Relaxed structures: Ag2InSn

In Ag2InSn, every In atom was replaced by Cu or Pd. Each began in the structure of Ag2InSn, and the atoms and the lattice relaxed within its symmetry.

Ag2InSn (Amm2), relaxed in SG4 (VASP):
{"group": "Amm2", "cell": {"a": 4.622, "b": 3.359, "c": 10.638}, "sites": [["Ag", "2a", 0, 0, 0.0021], ["Ag", "2b", 0.5, 0, 0.1602], ["In", "2a", 0, 0, 0.7333], ["Sn", "2b", 0.5, 0, 0.4284]]}

Ag2InSn (Amm2), relaxed in r2SCAN (our DFT code):
{"group": "Amm2", "cell": {"a": 4.516, "b": 3.646, "c": 10.509}, "sites": [["Ag", "2a", 0, 0, 0.9983], ["Ag", "2b", 0.5, 0, 0.1636], ["In", "2a", 0, 0, 0.728], ["Sn", "2b", 0.5, 0, 0.434]]}

Ag2CuSn (Amm2), unstable to distortion according to a learned potential, relaxed in SG4 (VASP):
{"group": "Amm2", "cell": {"a": 4.412, "b": 2.9, "c": 10.925}, "sites": [["Ag", "2a", 0, 0, 0.0152], ["Ag", "2b", 0.5, 0, 0.1599], ["Cu", "2a", 0, 0, 0.7443], ["Sn", "2b", 0.5, 0, 0.4045]]}

Ag2CuSn (Amm2), unstable to distortion according to a learned potential, relaxed in r2SCAN (VASP):
{"group": "Amm2", "cell": {"a": 4.398, "b": 2.906, "c": 11.405}, "sites": [["Ag", "2a", 0, 0, 0.019], ["Ag", "2b", 0.5, 0, 0.1641], ["Cu", "2a", 0, 0, 0.7385], ["Sn", "2b", 0.5, 0, 0.4023]]}

Ag2PdSn (Amm2), unstable to distortion according to a learned potential, relaxed in SG4 (VASP):
{"group": "Amm2", "cell": {"a": 4.31, "b": 2.939, "c": 11.19}, "sites": [["Ag", "2a", 0, 0, 0.0157], ["Ag", "2b", 0.5, 0, 0.1534], ["Pd", "2a", 0, 0, 0.7617], ["Sn", "2b", 0.5, 0, 0.3931]]}

Ag2PdSn (Amm2), held on the lattice of Ag2InSn, relaxed in PBEsol (our DFT code):
{"group": "Amm2", "cell": {"a": 4.526, "b": 3.532, "c": 10.441}, "sites": [["Ag", "2a", 0, 0, 0.0077], ["Ag", "2b", 0.5, 0, 0.1615], ["Pd", "2a", 0, 0, 0.7351], ["Sn", "2b", 0.5, 0, 0.4197]]}

Ag2PdSn (Amm2), held on the lattice of Ag2InSn, relaxed in SG4 (VASP):
{"group": "Amm2", "cell": {"a": 4.623, "b": 3.361, "c": 10.629}, "sites": [["Ag", "2a", 0, 0, 0.0134], ["Ag", "2b", 0.5, 0, 0.1557], ["Pd", "2a", 0, 0, 0.7452], ["Sn", "2b", 0.5, 0, 0.4097]]}

Ag2PdSn (Amm2), held on the lattice of Ag2InSn, relaxed in r2SCAN (VASP):
{"group": "Amm2", "cell": {"a": 4.518, "b": 3.646, "c": 10.514}, "sites": [["Ag", "2a", 0, 0, 0.0048], ["Ag", "2b", 0.5, 0, 0.1643], ["Pd", "2a", 0, 0, 0.7314], ["Sn", "2b", 0.5, 0, 0.4235]]}
